Relaxed structures: Fe6PtNi

In Fe6PtNi, every Fe atom was replaced by Co, Cu or Mo. Each began in the structure of Fe6PtNi, and the atoms and the lattice relaxed within its symmetry.

Fe6PtNi (P4/mmm), spin-polarized, relaxed in PBEsol (GPAW) (doubtful):
{"group": "P4/mmm", "cell": {"a": 3.896, "c": 6.275}, "sites": [["Fe", "1c", 0.5, 0.5, 0], ["Fe", "1d", 0.5, 0.5, 0.5], ["Fe", "4i", 0, 0.5, 0.263], ["Ni", "1b", 0, 0, 0.5], ["Pt", "1a", 0, 0, 0]]}

Fe6PtNi (P4/mmm), spin-polarized, relaxed in PBE+rVV10L (VASP):
{"group": "P4/mmm", "cell": {"a": 3.992, "c": 6.146}, "sites": [["Fe", "1c", 0.5, 0.5, 0], ["Fe", "1d", 0.5, 0.5, 0.5], ["Fe", "4i", 0, 0.5, 0.2616], ["Ni", "1b", 0, 0, 0.5], ["Pt", "1a", 0, 0, 0]]}

Fe6PtNi (P4/mmm), spin-polarized, relaxed in vdW-DF-cx (SIESTA):
{"group": "P4/mmm", "cell": {"a": 3.993, "c": 6.04}, "sites": [["Fe", "1c", 0.5, 0.5, 0], ["Fe", "1d", 0.5, 0.5, 0.5], ["Fe", "4i", 0, 0.5, 0.2619], ["Ni", "1b", 0, 0, 0.5], ["Pt", "1a", 0, 0, 0]]}

Co6PtNi (P4/mmm), spin-polarized, relaxed in PBE+rVV10L (VASP):
{"group": "P4/mmm", "cell": {"a": 3.59, "c": 7.095}, "sites": [["Co", "1c", 0.5, 0.5, 0], ["Co", "1d", 0.5, 0.5, 0.5], ["Co", "4i", 0, 0.5, 0.2611], ["Ni", "1b", 0, 0, 0.5], ["Pt", "1a", 0, 0, 0]]}

Co6PtNi (P4/mmm), spin-polarized, relaxed in vdW-DF-cx (SIESTA):
{"group": "P4/mmm", "cell": {"a": 3.569, "c": 7.006}, "sites": [["Co", "1c", 0.5, 0.5, 0], ["Co", "1d", 0.5, 0.5, 0.5], ["Co", "4i", 0, 0.5, 0.2613], ["Ni", "1b", 0, 0, 0.5], ["Pt", "1a", 0, 0, 0]]}

Cu6PtNi (P4/mmm), relaxed in PBE+rVV10L (VASP):
{"group": "P4/mmm", "cell": {"a": 3.666, "c": 7.24}, "sites": [["Cu", "1c", 0.5, 0.5, 0], ["Cu", "1d", 0.5, 0.5, 0.5], ["Cu", "4i", 0, 0.5, 0.2605], ["Ni", "1b", 0, 0, 0.5], ["Pt", "1a", 0, 0, 0]]}

Cu6PtNi (P4/mmm), relaxed in vdW-DF-cx (SIESTA):
{"group": "P4/mmm", "cell": {"a": 3.628, "c": 7.167}, "sites": [["Cu", "1c", 0.5, 0.5, 0], ["Cu", "1d", 0.5, 0.5, 0.5], ["Cu", "4i", 0, 0.5, 0.2616], ["Ni", "1b", 0, 0, 0.5], ["Pt", "1a", 0, 0, 0]]}

Mo6PtNi (P4/mmm), relaxed in PBE+rVV10L (VASP):
{"group": "P4/mmm", "cell": {"a": 3.921, "c": 7.761}, "sites": [["Mo", "1c", 0.5, 0.5, 0], ["Mo", "1d", 0.5, 0.5, 0.5], ["Mo", "4i", 0, 0.5, 0.258], ["Ni", "1b", 0, 0, 0.5], ["Pt", "1a", 0, 0, 0]]}

Mo6PtNi (P4/mmm), relaxed in vdW-DF-cx (SIESTA):
{"group": "P4/mmm", "cell": {"a": 3.898, "c": 7.728}, "sites": [["Mo", "1c", 0.5, 0.5, 0], ["Mo", "1d", 0.5, 0.5, 0.5], ["Mo", "4i", 0, 0.5, 0.2584], ["Ni", "1b", 0, 0, 0.5], ["Pt", "1a", 0, 0, 0]]}

Mo6PtNi (P4/mmm), held on the lattice of Fe6PtNi, relaxed in PBEsol (GPAW) (doubtful):
{"group": "P4/mmm", "cell": {"a": 3.897, "c": 6.277}, "sites": [["Mo", "1c", 0.5, 0.5, 0], ["Mo", "1d", 0.5, 0.5, 0.5], ["Mo", "4i", 0, 0.5, 0.2631], ["Ni", "1b", 0, 0, 0.5], ["Pt", "1a", 0, 0, 0]]}

Mo6PtNi (P4/mmm), held on the lattice of Fe6PtNi, relaxed in PBE+rVV10L (VASP):
{"group": "P4/mmm", "cell": {"a": 3.993, "c": 6.145}, "sites": [["Mo", "1c", 0.5, 0.5, 0], ["Mo", "1d", 0.5, 0.5, 0.5], ["Mo", "4i", 0, 0.5, 0.2636], ["Ni", "1b", 0, 0, 0.5], ["Pt", "1a", 0, 0, 0]]}

Mo6PtNi (P4/mmm), held on the lattice of Fe6PtNi, relaxed in vdW-DF-cx (SIESTA):
{"group": "P4/mmm", "cell": {"a": 3.951, "c": 6.124}, "sites": [["Mo", "1c", 0.5, 0.5, 0], ["Mo", "1d", 0.5, 0.5, 0.5], ["Mo", "4i", 0, 0.5, 0.2642], ["Ni", "1b", 0, 0, 0.5], ["Pt", "1a", 0, 0, 0]]}
